Relaxed structures: CoAuSb4

Films of CoAuSb4 with (110) faces were cut to different thicknesses. Each has the bulk's composition, and bare surfaces. Indices refer to the conventional cell of the ordered crystal (P2/m). The in-plane lattice was held at the bulk's, and all atoms relaxed.

The (110) surface of CoAuSb4 (P2/m), 6.3 Å film, relaxed in PBEsol (VASP):
12
Lattice="6.443 0 0 -0.01 6.6344 0 0 0 17.6314" pbc="T T F"
Sb 5.618 0.668 6.677
Sb 4.271 3.817 6.857
Au 3.245 6.227 7.435
Sb 2.202 2.045 7.743
Co 6.337 2.808 7.682
Sb 0.777 5.178 7.822
Sb 5.666 1.797 9.809
Co 0.106 4.168 9.949
Sb 4.241 4.93 9.889
Au 3.198 0.748 10.197
Sb 2.172 3.158 10.774
Sb 0.825 6.307 10.954

The (110) surface of CoAuSb4 (P2/m), 9.5 Å film, relaxed in PBEsol (VASP):
18
Lattice="6.443 0 0 -0.01 6.6344 0 0 0 20.7967" pbc="T T F"
Sb 5.629 0.89 6.742
Sb 4.252 4.015 6.809
Au 3.206 6.439 7.434
Co 6.354 3.059 7.689
Sb 2.236 2.254 7.817
Sb 0.735 5.384 7.946
Sb 5.619 2.363 9.843
Sb 4.229 5.489 9.802
Au 3.226 1.333 10.398
Co 0 4.65 10.398
Sb 0.834 0.303 10.954
Sb 2.214 3.811 10.995
Sb 5.708 3.916 12.851
Sb 4.217 0.412 12.98
Co 0.089 6.242 13.108
Au 3.237 2.861 13.363
Sb 2.191 5.286 13.988
Sb 0.824 1.776 14.055

The (110) surface of CoAuSb4 (P2/m), 12.7 Å film, relaxed in PBEsol (VASP):
24
Lattice="6.443 0 0 -0.01 6.6344 0 0 0 23.9619" pbc="T T F"
Sb 4.201 3.392 6.656
Sb 5.594 0.272 6.766
Au 3.175 5.797 7.332
Co 6.327 2.472 7.464
Sb 2.204 1.657 7.736
Sb 0.731 4.79 7.911
Sb 5.644 2.398 9.765
Sb 4.306 5.566 9.802
Au 3.192 1.369 10.391
Co 0.046 4.678 10.432
Sb 2.283 3.884 10.985
Sb 0.768 0.363 11.131
Sb 5.685 4.628 12.831
Sb 4.17 1.107 12.977
Co 6.407 0.313 13.53
Au 3.261 3.622 13.571
Sb 0.809 2.593 14.197
Sb 2.137 6.059 14.16
Sb 5.722 0.201 16.051
Sb 4.249 3.334 16.225
Co 0.126 2.519 16.498
Au 3.268 5.829 16.63
Sb 0.859 4.719 17.196
Sb 2.252 1.599 17.306
